Relaxed structures: UPb2TeO8

One point defect at a time was put into UPb2TeO8: O vacancy (site 3 of 4); Pb vacancy; Te-on-Pb antisite. The perfect cell has 24 atoms. In each cell the atoms and the lattice relaxed.

UPb2TeO8 (P21/c), relaxed in PBEsol:
{"group": "P2_1/c", "cell": {"a": 5.739, "b": 7.778, "c": 7.936, "beta": 90.79}, "sites": [["O", "4e", 0.1117, 0.028, 0.7341], ["O", "4e", 0.133, 0.7325, 0.9961], ["O", "4e", 0.2973, 0.0674, 0.0686], ["O", "4e", 0.2988, 0.0844, 0.4335], ["Pb", "4e", 0.4959, 0.1673, 0.6884], ["Te", "2c", 0, 0, 0.5], ["U", "2a", 0, 0, 0]]}

UPb2TeO8 (P21/c), relaxed in PBEsol+U:
{"group": "P2_1/c", "cell": {"a": 5.736, "b": 7.816, "c": 7.962, "beta": 90.6}, "sites": [["O", "4e", 0.1132, 0.028, 0.7319], ["O", "4e", 0.135, 0.7299, 0.9955], ["O", "4e", 0.2949, 0.0646, 0.0657], ["O", "4e", 0.2989, 0.0856, 0.4313], ["Pb", "4e", 0.4977, 0.1645, 0.6842], ["Te", "2c", 0, 0, 0.5], ["U", "2a", 0, 0, 0]]}

UPb2TeO8 (P21/c), relaxed in r2SCAN:
{"group": "P2_1/c", "cell": {"a": 5.77, "b": 7.808, "c": 7.965, "beta": 90.81}, "sites": [["O", "4e", 0.1097, 0.0274, 0.7317], ["O", "4e", 0.1296, 0.7304, 0.9962], ["O", "4e", 0.2949, 0.0662, 0.066], ["O", "4e", 0.2969, 0.0826, 0.4344], ["Pb", "4e", 0.495, 0.1658, 0.6856], ["Te", "2c", 0, 0, 0.5], ["U", "2a", 0, 0, 0]]}

A neutral O vacancy (site 3 of 4) in UPb2TeO8 (P21/c), 24-atom cell, spin-polarized, relaxed in PBEsol:
23
Lattice="5.6992 0.0296 -0.0055 0.0394 7.7583 0.0076 -0.104 0.0077 7.9068" pbc="T T T"
O 5.026 2.077 0.168
O 4.033 4.544 0.539
Pb 2.926 2.705 1.582
O 0.721 3.79 1.848
O 5.147 7.474 2.075
Pb 2.896 6.416 2.472
O 3.939 4.422 3.348
O 1.658 0.677 3.383
O 4.854 1.805 3.893
U -0.019 3.879 3.952
O 0.81 5.971 4.007
Te 0.002 7.748 3.955
O 1.69 3.339 4.503
O 3.985 7.079 4.466
Pb 2.808 1.374 5.419
O 0.464 0.287 5.841
O 4.987 4.035 6.068
Pb 2.859 5.289 6.367
O 1.655 3.148 7.407
O 3.627 7.337 7.452
O 0.625 5.722 7.755
Te -0.04 3.872 7.906
U 5.508 7.762 7.878

A neutral O vacancy (site 3 of 4) in UPb2TeO8 (P21/c), 24-atom cell, spin-polarized, relaxed in PBEsol+U:
23
Lattice="5.6967 0.0524 -0.0226 0.0703 7.7847 0.0049 -0.1276 0.0046 7.9314" pbc="T T T"
O 5.126 2.082 0.218
O 4.057 4.555 0.521
Pb 2.946 2.777 1.654
O 0.772 3.861 1.825
O 5.229 7.492 2.043
Pb 2.892 6.427 2.499
O 3.894 4.448 3.287
O 1.628 0.714 3.419
O 4.803 1.798 3.858
U -0.014 3.895 3.962
O 0.866 6.032 4.04
Te 0.015 7.775 3.963
O 4.014 7.094 4.436
O 1.738 3.369 4.544
Pb 2.792 1.417 5.391
O 0.391 0.307 5.872
O 4.947 4.005 6.093
Pb 2.829 5.227 6.347
O 1.662 3.211 7.412
O 3.618 7.393 7.468
O 0.581 5.746 7.723
Te -0.042 3.879 7.929
U 5.486 7.793 7.879

A neutral O vacancy (site 3 of 4) in UPb2TeO8 (P21/c), 24-atom cell, spin-polarized, relaxed in r2SCAN:
23
Lattice="5.7203 0.0471 -0.0386 0.0632 7.7935 0.0036 -0.1501 0.0035 7.9397" pbc="T T T"
O 5.153 2.086 0.175
O 4.069 4.527 0.492
Pb 2.944 2.775 1.627
O 0.746 3.849 1.816
O 5.245 7.516 2.044
Pb 2.894 6.432 2.497
O 3.896 4.447 3.265
O 1.613 0.701 3.455
O 4.828 1.79 3.862
U -0.034 3.899 3.96
O 0.826 6.037 4.035
Te -0.004 7.781 3.975
O 4.018 7.107 4.411
O 1.715 3.372 4.538
Pb 2.795 1.432 5.381
O 0.367 0.286 5.876
O 4.954 4.013 6.082
Pb 2.821 5.231 6.345
O 1.626 3.24 7.418
O 3.66 7.391 7.483
O 0.533 5.742 7.749
Te -0.075 3.883 7.932
U 5.509 7.803 7.886

A neutral Pb vacancy in UPb2TeO8 (P21/c), 24-atom cell, relaxed in PBEsol:
23
Lattice="5.6383 0.1629 0.2047 0.2203 7.6808 -0.0688 0.1778 -0.0623 7.8695" pbc="T T T"
O 0.841 5.792 0.147
O 4.815 2.456 0.201
Te 5.684 4.188 0.308
O 1.571 0.733 0.369
O 3.886 4.948 0.935
Pb 2.76 2.509 1.577
O 0.574 3.602 1.925
O 5.172 7.624 2.158
Pb 3.409 6.289 2.689
O 1.969 0.409 3.025
O 1.37 5.725 3.521
O 4 4.282 3.644
Te 0.502 7.524 3.759
O 5.233 1.779 4.165
U 5.754 3.886 4.252
O 1.761 3.21 4.542
O 4.578 6.663 4.491
O 1.104 7.55 5.572
O 5.226 4.43 6.364
Pb 2.986 5.376 6.461
O 1.932 3.353 7.446
O 4.295 7.36 7.375
U 5.74 0.275 7.897

A neutral Pb vacancy in UPb2TeO8 (P21/c), 24-atom cell, relaxed in PBEsol+U:
23
Lattice="5.624 0.1596 0.1892 0.2142 7.7115 -0.0574 0.1547 -0.0502 7.887" pbc="T T T"
O 4.788 2.487 0.205
O 0.844 5.807 0.172
O 1.576 0.72 0.315
Te 5.664 4.212 0.321
O 3.859 4.98 0.971
Pb 2.753 2.548 1.573
O 0.581 3.615 1.935
O 5.142 7.657 2.152
Pb 3.383 6.347 2.68
O 1.943 0.435 2.996
O 1.377 5.76 3.511
O 3.989 4.258 3.698
Te 0.493 7.554 3.766
O 5.188 1.754 4.175
U 5.712 3.881 4.276
O 4.566 6.655 4.471
O 1.727 3.245 4.586
O 1.109 7.564 5.567
O 5.17 4.475 6.407
Pb 2.922 5.372 6.48
O 4.276 7.441 7.361
O 1.896 3.374 7.462
U 5.71 0.297 7.878

A neutral Pb vacancy in UPb2TeO8 (P21/c), 24-atom cell, relaxed in r2SCAN:
23
Lattice="5.6296 0.1815 0.1818 0.245 7.6996 -0.0689 0.1449 -0.0609 7.8805" pbc="T T T"
O 4.821 2.508 0.182
O 0.854 5.794 0.164
Te 5.688 4.225 0.302
O 1.571 0.718 0.354
O 3.905 4.999 0.936
Pb 2.771 2.514 1.575
O 0.572 3.608 1.926
O 5.174 7.661 2.14
Pb 3.405 6.33 2.666
O 1.932 0.411 3.018
O 1.38 5.752 3.5
O 4.003 4.305 3.659
Te 0.505 7.536 3.75
O 5.211 1.78 4.152
U 5.741 3.9 4.248
O 4.577 6.705 4.45
O 1.748 3.213 4.563
O 1.107 7.551 5.551
O 5.214 4.477 6.379
Pb 2.951 5.37 6.455
O 4.295 7.424 7.339
O 1.902 3.364 7.474
U 5.704 0.301 7.868

A neutral Te-on-Pb antisite in UPb2TeO8 (P21/c), 24-atom cell, relaxed in PBEsol:
24
Lattice="5.9289 0.0286 -0.0595 0.0392 7.7224 0.0021 -0.182 0.0018 7.8984" pbc="T T T"
Te 0.034 3.937 0.068
O 5.219 2.16 0.222
O 1.772 0.561 0.543
O 4.188 4.592 0.523
Pb 2.928 2.609 1.516
O 0.712 3.894 1.905
Pb 3.218 6.281 2.019
O 5.353 7.376 2.017
O 4.1 4.464 3.36
O 5.169 1.88 3.542
O 1.762 0.585 3.576
Te 5.823 0.105 3.853
U 5.831 3.936 3.931
O 0.577 5.985 4.158
O 4.093 7.167 4.383
O 1.586 3.402 4.532
Te 2.662 0.448 5.421
O 0.298 0.598 5.769
O 5.135 4.035 6.06
Pb 2.807 4.916 6.231
O 4.1 7.278 7.355
O 1.57 3.26 7.457
O 0.599 5.745 7.775
U -0.141 0.097 7.874

A neutral Te-on-Pb antisite in UPb2TeO8 (P21/c), 24-atom cell, relaxed in PBEsol+U:
24
Lattice="5.9256 0.0446 -0.047 0.0599 7.7466 0.0036 -0.1648 0.0028 7.9313" pbc="T T T"
Te 0.039 3.953 0.072
O 5.189 2.208 0.235
O 1.752 0.548 0.52
O 4.19 4.651 0.556
Pb 2.962 2.656 1.485
O 0.725 3.907 1.9
O 5.367 7.399 2.045
Pb 3.229 6.329 2.117
O 4.129 4.47 3.416
O 1.782 0.577 3.578
O 5.181 1.875 3.555
Te 5.835 0.111 3.874
U 5.846 3.953 3.966
O 0.631 6.012 4.158
O 4.135 7.189 4.411
O 1.588 3.406 4.532
Te 2.657 0.454 5.43
O 0.328 0.597 5.77
O 5.146 4.079 6.117
Pb 2.814 4.961 6.311
O 4.155 7.353 7.411
O 1.585 3.253 7.479
O 0.65 5.746 7.803
U -0.126 0.097 7.912

A neutral Te-on-Pb antisite in UPb2TeO8 (P21/c), 24-atom cell, relaxed in r2SCAN:
24
Lattice="5.9776 0.018 -0.0472 0.0256 7.7451 -0.0078 -0.1668 -0.0081 7.9244" pbc="T T T"
Te 0.027 3.944 0.063
O 5.277 2.168 0.235
O 1.77 0.558 0.53
O 4.236 4.585 0.533
Pb 2.937 2.609 1.494
O 0.696 3.915 1.889
Pb 3.289 6.278 2.019
O 5.417 7.365 2.058
O 4.151 4.459 3.398
O 5.25 1.852 3.543
O 1.757 0.562 3.603
Te 5.871 0.092 3.89
U 5.877 3.933 3.951
O 0.529 6.02 4.196
O 4.116 7.214 4.369
O 1.586 3.432 4.519
Te 2.693 0.455 5.404
O 0.265 0.593 5.768
O 5.194 4.009 6.108
Pb 2.847 4.903 6.263
O 4.165 7.286 7.431
O 1.585 3.272 7.487
O 0.592 5.73 7.785
U -0.117 0.081 7.903
